Relaxed structures: ScPbIO6

In ScPbIO6, every Pb atom was replaced by Si, Ge or Sn. Each began in the structure of ScPbIO6, and the atoms and the lattice relaxed within its symmetry.

ScPbIO6 (P312), relaxed in PBEsol (GPAW) (doubtful: two programs disagree under PBEsol):
{"group": "P312", "cell": {"a": 5.4, "c": 5.241}, "sites": [["I", "1f", "2/3", "1/3", 0.5], ["O", "6l", 0.3874, 0.0233, 0.7091], ["Pb", "1a", 0, 0, 0], ["Sc", "1d", "1/3", "2/3", 0.5]]}

ScPbIO6 (P312), relaxed in MS-B86bl (VASP):
{"group": "P312", "cell": {"a": 5.429, "c": 5.361}, "sites": [["I", "1f", "2/3", "1/3", 0.5], ["O", "6l", 0.3919, 0.0305, 0.7022], ["Pb", "1a", 0, 0, 0], ["Sc", "1d", "1/3", "2/3", 0.5]]}

ScPbIO6 (P312), relaxed in WC (SIESTA):
{"group": "P312", "cell": {"a": 5.43, "c": 5.269}, "sites": [["I", "1f", "2/3", "1/3", 0.5], ["O", "6l", 0.3882, 0.0196, 0.7113], ["Pb", "1a", 0, 0, 0], ["Sc", "1d", "1/3", "2/3", 0.5]]}

ScSiIO6 (P312), unstable to distortion according to a learned potential, relaxed in PBEsol (GPAW) (doubtful: two programs disagree under PBEsol):
{"group": "P312", "cell": {"a": 5.123, "c": 4.225}, "sites": [["I", "1f", "2/3", "1/3", 0.5], ["O", "6l", 0.0106, 0.3076, 0.7672], ["Sc", "1d", "1/3", "2/3", 0.5], ["Si", "1a", 0, 0, 0]]}

ScSiIO6 (P312), unstable to distortion according to a learned potential, relaxed in MS-B86bl (VASP):
{"group": "P312", "cell": {"a": 5.144, "c": 4.266}, "sites": [["I", "1f", "2/3", "1/3", 0.5], ["O", "6l", 0.0057, 0.3043, 0.7666], ["Sc", "1d", "1/3", "2/3", 0.5], ["Si", "1a", 0, 0, 0]]}

ScSiIO6 (P312), unstable to distortion according to a learned potential, relaxed in WC (SIESTA):
{"group": "P312", "cell": {"a": 5.157, "c": 4.213}, "sites": [["I", "1f", "2/3", "1/3", 0.5], ["O", "6l", 0.0152, 0.31, 0.7698], ["Sc", "1d", "1/3", "2/3", 0.5], ["Si", "1a", 0, 0, 0]]}

ScGeIO6 (P312), unstable to distortion according to a learned potential, relaxed in PBEsol (GPAW) (doubtful: two programs disagree under PBEsol):
{"group": "P312", "cell": {"a": 5.319, "c": 4.727}, "sites": [["Ge", "1a", 0, 0, 0], ["I", "1f", "2/3", "1/3", 0.5], ["O", "6l", 0.3687, 0.0214, 0.7299], ["Sc", "1d", "1/3", "2/3", 0.5]]}

ScGeIO6 (P312), unstable to distortion according to a learned potential, relaxed in MS-B86bl (VASP) (doubtful: the cell's symmetry or starting geometry may have kept it from a lower structure):
{"group": "P312", "cell": {"a": 5.361, "c": 4.888}, "sites": [["Ge", "1a", 0, 0, 0], ["I", "1f", "2/3", "1/3", 0.5], ["O", "6l", 0.3792, 0.0299, 0.7195], ["Sc", "1d", "1/3", "2/3", 0.5]]}

ScGeIO6 (P312), unstable to distortion according to a learned potential, relaxed in WC (SIESTA) (doubtful: it relaxed to a cell whose proportions differ from the given one's by over 8%):
{"group": "P312", "cell": {"a": 5.286, "c": 4.285}, "sites": [["Ge", "1a", 0, 0, 0], ["I", "1f", "2/3", "1/3", 0.5], ["O", "6l", 0.0114, 0.3233, 0.7616], ["Sc", "1d", "1/3", "2/3", 0.5]]}

ScSnIO6 (P312), unstable to distortion according to a learned potential, relaxed in PBEsol (GPAW) (doubtful: two programs disagree under PBEsol):
{"group": "P312", "cell": {"a": 5.358, "c": 4.465}, "sites": [["I", "1f", "2/3", "1/3", 0.5], ["O", "6l", 0.0043, 0.3325, 0.7474], ["Sc", "1d", "1/3", "2/3", 0.5], ["Sn", "1a", 0, 0, 0]]}

ScSnIO6 (P312), unstable to distortion according to a learned potential, relaxed in MS-B86bl (VASP):
{"group": "P312", "cell": {"a": 5.385, "c": 4.539}, "sites": [["I", "1f", "2/3", "1/3", 0.5], ["O", "6l", 0.3308, 0.0008, 0.7454], ["Sc", "1d", "1/3", "2/3", 0.5], ["Sn", "1a", 0, 0, 0]]}

ScSnIO6 (P312), unstable to distortion according to a learned potential, relaxed in WC (SIESTA):
{"group": "P312", "cell": {"a": 5.422, "c": 4.453}, "sites": [["I", "1f", "2/3", "1/3", 0.5], ["O", "6l", 0.0081, 0.338, 0.7492], ["Sc", "1d", "1/3", "2/3", 0.5], ["Sn", "1a", 0, 0, 0]]}

ScGeIO6 (P312), held on the lattice of ScPbIO6, relaxed in PBEsol (GPAW) (doubtful: two programs disagree under PBEsol):
{"group": "P312", "cell": {"a": 5.399, "c": 5.239}, "sites": [["Ge", "1a", 0, 0, 0], ["I", "1f", "2/3", "1/3", 0.5], ["O", "6l", 0.3768, 0.0239, 0.7094], ["Sc", "1d", "1/3", "2/3", 0.5]]}

ScGeIO6 (P312), held on the lattice of ScPbIO6, relaxed in MS-B86bl (VASP):
{"group": "P312", "cell": {"a": 5.429, "c": 5.361}, "sites": [["Ge", "1a", 0, 0, 0], ["I", "1f", "2/3", "1/3", 0.5], ["O", "6l", 0.383, 0.031, 0.7028], ["Sc", "1d", "1/3", "2/3", 0.5]]}

ScGeIO6 (P312), held on the lattice of ScPbIO6, relaxed in WC (SIESTA):
{"group": "P312", "cell": {"a": 5.431, "c": 5.269}, "sites": [["Ge", "1a", 0, 0, 0], ["I", "1f", "2/3", "1/3", 0.5], ["O", "6l", 0.3766, 0.0199, 0.7114], ["Sc", "1d", "1/3", "2/3", 0.5]]}
